Relaxed structures: NaPd3Si2

One point defect at a time was put into NaPd3Si2: Na vacancy (site 1 of 2); Si vacancy (site 1 of 2); Si vacancy (site 2 of 2). The perfect cell has 36 atoms. Its lattice was held, and the atoms relaxed.

NaPd3Si2 (Imm2), relaxed in r2SCAN:
{"group": "Imm2", "cell": {"a": 7.059, "b": 9.756, "c": 5.689}, "sites": [["Na", "2a", 0, 0, 0.9999], ["Na", "2b", 0, 0.5, 0.4349], ["Pd", "4c", 0.2161, 0, 0.4837], ["Pd", "8e", 0.2007, 0.2494, 0.2276], ["Si", "4d", 0, 0.1903, 0.5548], ["Si", "4d", 0, 0.3451, 0.9209]]}

NaPd3Si2 (Imm2), relaxed in PBEsol:
{"group": "Imm2", "cell": {"a": 7.016, "b": 9.726, "c": 5.673}, "sites": [["Na", "2a", 0, 0, 0.0012], ["Na", "2b", 0, 0.5, 0.5632], ["Pd", "4c", 0.2167, 0, 0.5175], ["Pd", "8e", 0.2014, 0.2492, 0.7724], ["Si", "4d", 0, 0.1896, 0.4457], ["Si", "4d", 0, 0.3459, 0.0779]]}

A neutral Na vacancy (site 1 of 2) in NaPd3Si2 (Imm2), 36-atom cell, relaxed in r2SCAN:
{"group": "Imm2", "cell": {"a": 7.059, "b": 9.756, "c": 17.068}, "sites": [["Na", "2a", 0, 0, 0.3331], ["Na", "2a", 0, 0, 0.6667], ["Na", "2b", 0, 0.5, 0.1444], ["Na", "2b", 0, 0.5, 0.4785], ["Na", "2b", 0, 0.5, 0.8126], ["Pd", "4c", 0.2137, 0, 0.1613], ["Pd", "4c", 0.217, 0, 0.4948], ["Pd", "4c", 0.2188, 0, 0.8265], ["Pd", "8e", 0.1999, 0.2502, 0.7429], ["Pd", "8e", 0.2004, 0.2483, 0.4088], ["Pd", "8e", 0.2011, 0.2485, 0.0757], ["Si", "4d", 0, 0.1865, 0.8531], ["Si", "4d", 0, 0.1905, 0.5183], ["Si", "4d", 0, 0.1906, 0.1845], ["Si", "4d", 0, 0.3417, 0.9739], ["Si", "4d", 0, 0.3429, 0.3065], ["Si", "4d", 0, 0.3467, 0.6407]]}

A neutral Na vacancy (site 1 of 2) in NaPd3Si2 (Imm2), 36-atom cell, relaxed in PBEsol:
{"group": "Imm2", "cell": {"a": 7.016, "b": 9.726, "c": 17.019}, "sites": [["Na", "2a", 0, 0, 0.3327], ["Na", "2a", 0, 0, 0.6663], ["Na", "2b", 0, 0.5, 0.145], ["Na", "2b", 0, 0.5, 0.4791], ["Na", "2b", 0, 0.5, 0.8133], ["Pd", "4c", 0.2146, 0, 0.1609], ["Pd", "4c", 0.2178, 0, 0.4944], ["Pd", "4c", 0.2195, 0, 0.8261], ["Pd", "8e", 0.2005, 0.2499, 0.743], ["Pd", "8e", 0.2011, 0.2481, 0.4088], ["Pd", "8e", 0.2018, 0.2482, 0.0757], ["Si", "4d", 0, 0.1855, 0.853], ["Si", "4d", 0, 0.1897, 0.5181], ["Si", "4d", 0, 0.1898, 0.1843], ["Si", "4d", 0, 0.3424, 0.9743], ["Si", "4d", 0, 0.3436, 0.3069], ["Si", "4d", 0, 0.3473, 0.6411]]}

A neutral Si vacancy (site 1 of 2) in NaPd3Si2 (Imm2), 36-atom cell, relaxed in r2SCAN:
35
Lattice="-7.0594 0 0 0 -9.7561 0 3.5297 4.8781 8.5342" pbc="T T T"
Na 0 -0.016 0.007
Si -3.53 -6.749 0.327
Si -3.53 -3.023 0.318
Pd -5.586 -7.366 1.311
Pd -1.473 -7.366 1.311
Pd -5.65 -2.47 1.299
Pd -1.409 -2.47 1.299
Si -3.53 -1.495 2.407
Si -3.53 -8.192 2.479
Na 0 -4.993 2.504
Pd -5.438 -0.006 2.683
Pd -1.621 -0.006 2.683
Na -3.53 -4.91 2.867
Si 0 -1.76 3.133
Pd -4.963 -2.448 4.137
Pd -2.096 -2.448 4.137
Pd -5.08 -7.302 4.166
Pd -1.98 -7.302 4.166
Si 0 -3.395 5.244
Si 0 -6.336 5.255
Na -3.53 -0.005 5.315
Na 0 0.133 5.536
Pd -2.04 -4.87 5.619
Pd 2.04 -4.87 5.619
Si -3.53 2.98 5.888
Si -3.53 -2.992 6.006
Pd -1.41 -2.414 6.969
Pd 1.41 -2.414 6.969
Pd -1.425 2.448 6.997
Pd 1.425 2.448 6.997
Si -3.53 1.49 8.08
Na 0 -4.858 8.215
Si -3.53 -1.544 8.163
Pd -1.519 -0.009 8.43
Pd 1.519 -0.009 8.43

A neutral Si vacancy (site 1 of 2) in NaPd3Si2 (Imm2), 36-atom cell, relaxed in PBEsol:
35
Lattice="-7.0164 0 0 0 -9.7264 0 3.5082 4.8632 8.5095" pbc="T T T"
Si -3.508 -6.727 0.329
Si -3.508 -3.018 0.313
Pd -5.556 -7.345 1.317
Pd -1.46 -7.345 1.317
Pd -5.608 -2.452 1.295
Pd -1.408 -2.452 1.295
Si -3.508 -1.46 2.409
Si -3.508 -8.185 2.481
Na 0 -4.972 2.507
Pd -5.434 0.006 2.679
Pd -1.583 0.006 2.679
Na -3.508 -4.896 2.851
Si 0 -1.756 3.123
Pd -5.069 -7.288 4.144
Pd -1.948 -7.288 4.144
Pd -4.935 -2.437 4.124
Pd -2.081 -2.437 4.124
Si 0 -6.316 5.243
Si 0 -3.388 5.235
Na -3.508 -0.005 5.316
Na 0 0.123 5.523
Pd -2.021 -4.858 5.588
Pd 2.021 -4.858 5.588
Si -3.508 2.971 5.849
Si -3.508 -2.992 5.984
Pd -1.408 -2.408 6.955
Pd 1.408 -2.408 6.955
Pd -1.424 2.434 6.973
Pd 1.424 2.434 6.973
Si -3.508 -1.535 8.149
Si -3.508 1.486 8.062
Na 0 -4.847 8.192
Pd -1.515 -0.01 8.404
Pd 1.515 -0.01 8.404
Na -3.508 4.848 8.501

A neutral Si vacancy (site 2 of 2) in NaPd3Si2 (Imm2), 36-atom cell, relaxed in r2SCAN:
35
Lattice="-7.0594 0 0 0 -9.7561 0 3.5297 4.8781 8.5342" pbc="T T T"
Si -3.53 -6.691 0.301
Si -3.53 -3.035 0.35
Pd -5.622 -2.436 1.248
Pd -1.437 -2.436 1.248
Pd -5.67 -7.31 1.313
Pd -1.389 -7.31 1.313
Si -3.53 -7.943 2.409
Na 0 -4.842 2.533
Pd -5.039 -0.024 2.728
Pd -2.021 -0.024 2.728
Si 0 -1.313 2.814
Na -3.53 -4.664 2.892
Si 0 1.345 2.959
Pd -5.121 -7.312 4.152
Pd -1.939 -7.312 4.152
Pd -1.601 -2.456 4.218
Pd 1.601 -2.456 4.218
Si 0 -6.287 5.335
Na -3.53 -0.021 5.293
Si 0 -3.676 5.483
Pd -2.11 -4.896 5.626
Pd 2.11 -4.896 5.626
Si -3.53 -2.921 5.688
Na 0 -0.075 5.714
Si -3.53 2.933 5.946
Pd -1.458 -2.497 7.043
Pd 1.458 -2.497 7.043
Pd -1.412 2.413 6.981
Pd 1.412 2.413 6.981
Si -3.53 -1.53 8.055
Si -3.53 1.504 8.11
Na -3.53 -4.846 8.449
Pd -1.543 -0.007 8.415
Pd 1.543 -0.007 8.415
Na 0 4.807 8.467

A neutral Si vacancy (site 2 of 2) in NaPd3Si2 (Imm2), 36-atom cell, relaxed in PBEsol:
35
Lattice="-7.0164 0 0 0 -9.7264 0 3.5082 4.8632 8.5095" pbc="T T T"
Si -3.508 -6.668 0.291
Si -3.508 -3.02 0.362
Pd -5.626 -7.312 1.309
Pd -1.39 -7.312 1.309
Pd -5.587 -2.441 1.275
Pd -1.43 -2.441 1.275
Si -3.508 -7.984 2.392
Na 0 -4.854 2.509
Pd -5.057 -0.04 2.741
Pd -1.959 -0.04 2.741
Na -3.508 -4.751 2.857
Si 0 -1.486 2.946
Si 0 1.38 3
Pd -5.036 -7.291 4.143
Pd -1.981 -7.291 4.143
Pd -5.111 -2.428 4.139
Pd -1.906 -2.428 4.139
Si 0 -6.309 5.269
Si 0 -3.422 5.259
Na -3.508 -0.01 5.325
Pd -2.033 -4.865 5.578
Pd 2.033 -4.865 5.578
Na 0 -0.041 5.7
Si -3.508 -2.959 5.849
Si -3.508 2.981 5.944
Pd -1.421 -2.463 6.987
Pd 1.421 -2.463 6.987
Pd -1.406 2.425 6.972
Pd 1.406 2.425 6.972
Si -3.508 -1.536 8.054
Si -3.508 1.531 8.096
Na 0 -4.914 8.373
Pd -1.547 -0.004 8.388
Pd 1.547 -0.004 8.388
Na -3.508 -4.867 8.486
